Relaxed structures: ZrPt2Se6

Biaxial strain was applied to ZrPt2Se6 in the (0001) plane. Positive strain is tensile. Indices refer to the conventional cell of the ordered crystal (P-3m1). The atoms and the rest of the lattice relaxed, so that the only stress is the imposed one.

ZrPt2Se6 (P-3m1), relaxed in rev-vdW-DF2 (VASP):
{"group": "P-3m1", "cell": {"a": 3.76, "c": 16.369}, "sites": [["Pt", "2c", 0, 0, 0.3467], ["Se", "2d", "1/3", "2/3", 0.2666], ["Se", "2d", "1/3", "2/3", 0.5742], ["Se", "2d", "1/3", "2/3", 0.9018], ["Zr", "1a", 0, 0, 0]]}

ZrPt2Se6 (P-3m1), -2.4% biaxial strain in the (0001) plane, relaxed in rev-vdW-DF2 (VASP):
{"group": "P-3m1", "cell": {"a": 3.669, "c": 16.841}, "sites": [["Pt", "2c", 0, 0, 0.3443], ["Se", "2d", "1/3", "2/3", 0.2634], ["Se", "2d", "1/3", "2/3", 0.5758], ["Se", "2d", "1/3", "2/3", 0.9022], ["Zr", "1a", 0, 0, 0]]}

ZrPt2Se6 (P-3m1), -1.2% biaxial strain in the (0001) plane, relaxed in rev-vdW-DF2 (VASP):
{"group": "P-3m1", "cell": {"a": 3.715, "c": 16.594}, "sites": [["Pt", "2c", 0, 0, 0.3456], ["Se", "2d", "1/3", "2/3", 0.2651], ["Se", "2d", "1/3", "2/3", 0.5749], ["Se", "2d", "1/3", "2/3", 0.9019], ["Zr", "1a", 0, 0, 0]]}

ZrPt2Se6 (P-3m1), +1.2% biaxial strain in the (0001) plane, relaxed in rev-vdW-DF2 (VASP):
{"group": "P-3m1", "cell": {"a": 3.805, "c": 16.159}, "sites": [["Pt", "2c", 0, 0, 0.3476], ["Se", "2d", "1/3", "2/3", 0.268], ["Se", "2d", "1/3", "2/3", 0.5738], ["Se", "2d", "1/3", "2/3", 0.9017], ["Zr", "1a", 0, 0, 0]]}

ZrPt2Se6 (P-3m1), +2.4% biaxial strain in the (0001) plane, relaxed in rev-vdW-DF2 (VASP):
{"group": "P-3m1", "cell": {"a": 3.85, "c": 15.955}, "sites": [["Pt", "2c", 0, 0, 0.3483], ["Se", "2d", "1/3", "2/3", 0.2692], ["Se", "2d", "1/3", "2/3", 0.5735], ["Se", "2d", "1/3", "2/3", 0.9018], ["Zr", "1a", 0, 0, 0]]}

ZrPt2Se6 (P-3m1), +2.4% biaxial strain in the (0001) plane, other dimensions held, relaxed in rev-vdW-DF2 (VASP):
{"group": "P-3m1", "cell": {"a": 3.85, "c": 16.374}, "sites": [["Pt", "2c", 0, 0, 0.349], ["Se", "2d", "1/3", "2/3", 0.2715], ["Se", "2d", "1/3", "2/3", 0.5745], ["Se", "2d", "1/3", "2/3", 0.9041], ["Zr", "1a", 0, 0, 0]]}
